Relaxed structures: YNb2Fe2

One point defect at a time was put into YNb2Fe2: Fe vacancy; Nb-on-Fe antisite; N interstitial. The perfect cell has 25 atoms. Its lattice was held, and the atoms relaxed.

YNb2Fe2 (I4/mmm), relaxed in r2SCAN:
{"group": "I4/mmm", "cell": {"a": 4.255, "c": 9.746}, "sites": [["Fe", "4e", 0, 0, 0.3857], ["Nb", "4d", 0, 0.5, 0.25], ["Y", "2a", 0, 0, 0]]}

YNb2Fe2 (I4/mmm), relaxed in PBEsol:
{"group": "I4/mmm", "cell": {"a": 4.214, "c": 9.711}, "sites": [["Fe", "4e", 0, 0, 0.3846], ["Nb", "4d", 0, 0.5, 0.25], ["Y", "2a", 0, 0, 0]]}

YNb2Fe2 (I4/mmm), relaxed in r2SCAN+rVV10:
{"group": "I4/mmm", "cell": {"a": 4.245, "c": 9.706}, "sites": [["Fe", "4e", 0, 0, 0.3859], ["Nb", "4d", 0, 0.5, 0.25], ["Y", "2a", 0, 0, 0]]}

A neutral Fe vacancy in YNb2Fe2 (I4/mmm), 25-atom cell, spin-polarized, relaxed in r2SCAN (doubtful):
{"group": "I4/m", "cell": {"a": 9.515, "c": 9.746}, "sites": [["Fe", "2b", 0, 0, 0.5], ["Fe", "16i", 0.1017, 0.704, 0.1199], ["Nb", "4d", 0, 0.5, 0.25], ["Nb", "16i", 0.0991, 0.1931, 0.2699], ["Y", "2a", 0, 0, 0], ["Y", "8h", 0.1102, 0.6787, 0.5]]}

A neutral Fe vacancy in YNb2Fe2 (I4/mmm), 25-atom cell, spin-polarized, relaxed in PBEsol:
{"group": "I4/m", "cell": {"a": 9.423, "c": 9.711}, "sites": [["Fe", "2b", 0, 0, 0.5], ["Fe", "16i", 0.1009, 0.7051, 0.123], ["Nb", "4d", 0, 0.5, 0.25], ["Nb", "16i", 0.0999, 0.1948, 0.2714], ["Y", "2a", 0, 0, 0], ["Y", "8h", 0.1115, 0.678, 0.5]]}

A neutral Fe vacancy in YNb2Fe2 (I4/mmm), 25-atom cell, spin-polarized, relaxed in r2SCAN+rVV10 (doubtful):
{"group": "I4/m", "cell": {"a": 9.492, "c": 9.706}, "sites": [["Fe", "2b", 0, 0, 0.5], ["Fe", "16i", 0.1014, 0.7042, 0.1197], ["Nb", "4d", 0, 0.5, 0.25], ["Nb", "16i", 0.099, 0.193, 0.2703], ["Y", "2a", 0, 0, 0], ["Y", "8h", 0.1104, 0.6785, 0.5]]}

A neutral Nb-on-Fe antisite in YNb2Fe2 (I4/mmm), 25-atom cell, relaxed in r2SCAN:
{"group": "I4", "cell": {"a": 9.515, "c": 9.746}, "sites": [["Fe", "2a", 0, 0, 0.5534], ["Fe", "8c", 0.1012, 0.6973, 0.0887], ["Fe", "8c", 0.1016, 0.6965, 0.3158], ["Nb", "2a", 0, 0, 0.791], ["Nb", "4b", 0, 0.5, 0.453], ["Nb", "8c", 0.1006, 0.2032, 0.4453], ["Nb", "8c", 0.1012, 0.2056, 0.96], ["Y", "2a", 0, 0, 0.2045], ["Y", "8c", 0.0986, 0.6994, 0.7014]]}

A neutral Nb-on-Fe antisite in YNb2Fe2 (I4/mmm), 25-atom cell, relaxed in PBEsol:
{"group": "I4", "cell": {"a": 9.423, "c": 9.711}, "sites": [["Fe", "2a", 0, 0, 0.5555], ["Fe", "8c", 0.1011, 0.6971, 0.0876], ["Fe", "8c", 0.1019, 0.6968, 0.3168], ["Nb", "2a", 0, 0, 0.7932], ["Nb", "4b", 0, 0.5, 0.4525], ["Nb", "8c", 0.1005, 0.2034, 0.4456], ["Nb", "8c", 0.1012, 0.2049, 0.9593], ["Y", "2a", 0, 0, 0.2049], ["Y", "8c", 0.099, 0.6985, 0.701]]}

A neutral Nb-on-Fe antisite in YNb2Fe2 (I4/mmm), 25-atom cell, relaxed in r2SCAN+rVV10:
{"group": "I4", "cell": {"a": 9.492, "c": 9.706}, "sites": [["Fe", "2a", 0, 0, 0.5533], ["Fe", "8c", 0.1013, 0.6973, 0.0889], ["Fe", "8c", 0.1017, 0.6964, 0.3157], ["Nb", "2a", 0, 0, 0.791], ["Nb", "4b", 0, 0.5, 0.4531], ["Nb", "8c", 0.1006, 0.2033, 0.4452], ["Nb", "8c", 0.1011, 0.2055, 0.9601], ["Y", "2a", 0, 0, 0.2046], ["Y", "8c", 0.0986, 0.6995, 0.7014]]}

A neutral N interstitial in YNb2Fe2 (I4/mmm), 25-atom cell, relaxed in r2SCAN:
{"group": "I4", "cell": {"a": 9.515, "c": 9.746}, "sites": [["Fe", "2a", 0, 0, 0.779], ["Fe", "2a", 0, 0, 0.9955], ["Fe", "8c", 0.1025, 0.6986, 0.5217], ["Fe", "8c", 0.1031, 0.6921, 0.2954], ["N", "2a", 0, 0, 0.1888], ["Nb", "4b", 0, 0.5, 0.1587], ["Nb", "8c", 0.0998, 0.1993, 0.1659], ["Nb", "8c", 0.1003, 0.2029, 0.6565], ["Y", "2a", 0, 0, 0.4203], ["Y", "8c", 0.0962, 0.7061, 0.9102]]}

A neutral N interstitial in YNb2Fe2 (I4/mmm), 25-atom cell, relaxed in PBEsol:
{"group": "I4", "cell": {"a": 9.423, "c": 9.711}, "sites": [["Fe", "2a", 0, 0, 0.7785], ["Fe", "2a", 0, 0, 0.9966], ["Fe", "8c", 0.1017, 0.6989, 0.5228], ["Fe", "8c", 0.1028, 0.6923, 0.2947], ["N", "2a", 0, 0, 0.1892], ["Nb", "4b", 0, 0.5, 0.1585], ["Nb", "8c", 0.0998, 0.1996, 0.1655], ["Nb", "8c", 0.1006, 0.2027, 0.6567], ["Y", "2a", 0, 0, 0.4199], ["Y", "8c", 0.0964, 0.7054, 0.91]]}

A neutral N interstitial in YNb2Fe2 (I4/mmm), 25-atom cell, relaxed in r2SCAN+rVV10:
{"group": "I4", "cell": {"a": 9.492, "c": 9.706}, "sites": [["Fe", "2a", 0, 0, 0.7789], ["Fe", "2a", 0, 0, 0.9954], ["Fe", "8c", 0.1024, 0.6987, 0.5216], ["Fe", "8c", 0.1029, 0.692, 0.2955], ["N", "2a", 0, 0, 0.1892], ["Nb", "4b", 0, 0.5, 0.1586], ["Nb", "8c", 0.0998, 0.1994, 0.1659], ["Nb", "8c", 0.1003, 0.2029, 0.6565], ["Y", "2a", 0, 0, 0.4208], ["Y", "8c", 0.0963, 0.7059, 0.9102]]}
